Tetragonal IrIn6 from first principles

The starting structure is a calculated one from the Alexandria database (agm002217171).

Method
r2SCAN: meta-GGA DFT (our DFT code), gave the structure
HSE06: hybrid DFT (our DFT code), relaxed for itself
PBEsol: plane-wave DFT (our DFT code), relaxed for itself
PET-OMAD-S: machine-learned potential, relaxed for itself

Computing times, on virtual CPUs of a shared Intel Xeon server
Method | k-points | One run
r2SCAN (our DFT code) | 8×8×5 | 2.9 min on 1 CPU
PBEsol (our DFT code) | 8×8×5 | 66 s on 1 CPU
mBEEF (VASP) | 8×8×5 | not given
r2SCAN+D3(BJ) (our DFT code) | 8×8×5 | 2.2 min on 1 CPU
HSE06 (our DFT code) | 7×7×4 | 2.5 min on 4 CPUs
PET-OMAD-S | n/a | under 1 s on 1 CPU
One run is the wall time to compute the 7-atom cell from scratch, at fixed geometry with those k-points, plus any analysis of its bands, orbitals and charges, which differs between methods.

HSE06 tends to make a metal's bands too wide and its moments too large, so a GGA is often nearer to measurement. The density of states is a broadened average over interpolated bands, and can be 20% or more from the value at the Fermi level itself. The k-mesh alone can make changes of about 3% in the density of states, so its trend here is hardly resolved.

Structure
The crystal is tetragonal (P4/mmm). Its primitive cell in POSCAR format:
IrIn6
1.0
-4.5909 0 0
0 -4.5909 0
0 0 7.9866
In Ir
6 1
Direct
0 0 0.5
0.5 0.5 0.5
0 0.5 0.1931
0 0.5 0.8069
0.5 0 0.1931
0.5 0 0.8069
0 0 0

Properties
Property | Method and value
Formation energy (eV/atom) | r2SCAN gives −0.079, HSE06 gives −0.085, PBEsol gives −0.024, PET-OMAD-S gives −0.043
Volume per atom (Å³) | r2SCAN gives 24.05, HSE06 gives 24.05, PBEsol gives 23.56, PET-OMAD-S gives 23.46
Bulk modulus (GPa) | HSE06 gives 62, PBEsol gives 64, PET-OMAD-S gives 62
Density of states at E_F (states/eV per atom) | r2SCAN gives 0.47, HSE06 gives 0.43, PBEsol gives 0.47
Highest phonon at Γ (cm⁻¹) | r2SCAN gives 158, HSE06 gives 158, PBEsol gives 160, PET-OMAD-S gives 168

It has no band gap in r2SCAN. It has none in HSE06 either. With 10×10×6 k-points in place of 8×8×5, r2SCAN gives a density of states at E_F of 0.42 states/eV per atom.

Stability
At 0 K, r2SCAN finds no imaginary vibration at the zone centre.